Relaxed structures: SnGe2SiO8

In SnGe2SiO8, one Sn atom in 4 was replaced by Al or Ga. All runs used one cell of 48 atoms, in which the atoms and the lattice relaxed.

Al substituting for Sn in SnGe2SiO8 (C2/m), 1 in 4, relaxed in r2SCAN (VASP):
{"group": "C2/m", "cell": {"a": 8.874, "b": 11.603, "c": 8.768, "beta": 90.88}, "sites": [["Al", "2c", 0, 0, 0.5], ["Ge", "8j", 0.2453, 0.1245, 0.7465], ["Ge", "8j", 0.246, 0.1235, 0.2558], ["O", "4i", 0.1426, 0, 0.8486], ["O", "4i", 0.1436, 0.5, 0.8409], ["O", "4i", 0.1613, 0, 0.3582], ["O", "4i", 0.168, 0.5, 0.3491], ["O", "8j", 0.0933, 0.1302, 0.5956], ["O", "8j", 0.0967, 0.1109, 0.099], ["O", "8j", 0.0984, 0.3586, 0.5965], ["O", "8j", 0.0985, 0.3898, 0.0982], ["O", "8j", 0.1414, 0.2497, 0.3474], ["O", "8j", 0.1711, 0.2507, 0.8489], ["Si", "2a", 0, 0, 0], ["Si", "2b", 0, 0.5, 0], ["Si", "4h", 0, 0.2438, 0.5], ["Sn", "2d", 0, 0.5, 0.5], ["Sn", "4g", 0, 0.2509, 0]]}

Al substituting for Sn in SnGe2SiO8 (C2/m), 1 in 4, relaxed in PBEsol (VASP):
{"group": "C2/m", "cell": {"a": 8.896, "b": 11.639, "c": 8.785, "beta": 90.83}, "sites": [["Al", "2c", 0, 0, 0.5], ["Ge", "8j", 0.2451, 0.1246, 0.7464], ["Ge", "8j", 0.246, 0.1234, 0.2558], ["O", "4i", 0.1425, 0, 0.8484], ["O", "4i", 0.1434, 0.5, 0.8407], ["O", "4i", 0.1616, 0, 0.3585], ["O", "4i", 0.1685, 0.5, 0.3494], ["O", "8j", 0.0931, 0.1302, 0.5955], ["O", "8j", 0.0966, 0.1109, 0.0989], ["O", "8j", 0.0981, 0.3586, 0.5965], ["O", "8j", 0.0984, 0.3898, 0.0982], ["O", "8j", 0.1413, 0.2497, 0.3472], ["O", "8j", 0.1718, 0.2508, 0.8493], ["Si", "2a", 0, 0, 0], ["Si", "2b", 0, 0.5, 0], ["Si", "4h", 0, 0.2438, 0.5], ["Sn", "2d", 0, 0.5, 0.5], ["Sn", "4g", 0, 0.2509, 0]]}

Ga substituting for Sn in SnGe2SiO8 (C2/m), 1 in 4, relaxed in r2SCAN (VASP):
{"group": "C2/m", "cell": {"a": 8.898, "b": 11.646, "c": 8.772, "beta": 90.96}, "sites": [["Ga", "2c", 0, 0, 0.5], ["Ge", "8j", 0.2463, 0.1247, 0.7473], ["Ge", "8j", 0.2474, 0.1238, 0.2541], ["O", "4i", 0.1424, 0, 0.8477], ["O", "4i", 0.1425, 0.5, 0.8434], ["O", "4i", 0.1667, 0, 0.3556], ["O", "4i", 0.1691, 0.5, 0.3498], ["O", "8j", 0.0951, 0.1346, 0.597], ["O", "8j", 0.0968, 0.1108, 0.0986], ["O", "8j", 0.0974, 0.3593, 0.5973], ["O", "8j", 0.0981, 0.3896, 0.0984], ["O", "8j", 0.1417, 0.2497, 0.3465], ["O", "8j", 0.1716, 0.2507, 0.8503], ["Si", "2a", 0, 0, 0], ["Si", "2b", 0, 0.5, 0], ["Si", "4h", 0, 0.2454, 0.5], ["Sn", "2d", 0, 0.5, 0.5], ["Sn", "4g", 0, 0.2507, 0]]}

Ga substituting for Sn in SnGe2SiO8 (C2/m), 1 in 4, relaxed in PBEsol (VASP):
{"group": "C2/m", "cell": {"a": 8.918, "b": 11.679, "c": 8.79, "beta": 90.91}, "sites": [["Ga", "2c", 0, 0, 0.5], ["Ge", "8j", 0.2461, 0.1247, 0.7471], ["Ge", "8j", 0.2474, 0.1238, 0.2542], ["O", "4i", 0.1424, 0.5, 0.8431], ["O", "4i", 0.1424, 0, 0.8476], ["O", "4i", 0.167, 0, 0.3561], ["O", "4i", 0.1696, 0.5, 0.3501], ["O", "8j", 0.0948, 0.1343, 0.5969], ["O", "8j", 0.0966, 0.1108, 0.0986], ["O", "8j", 0.0972, 0.3592, 0.5972], ["O", "8j", 0.098, 0.3896, 0.0984], ["O", "8j", 0.1416, 0.2497, 0.3464], ["O", "8j", 0.1722, 0.2508, 0.8506], ["Si", "2a", 0, 0, 0], ["Si", "2b", 0, 0.5, 0], ["Si", "4h", 0, 0.2455, 0.5], ["Sn", "2d", 0, 0.5, 0.5], ["Sn", "4g", 0, 0.2507, 0]]}
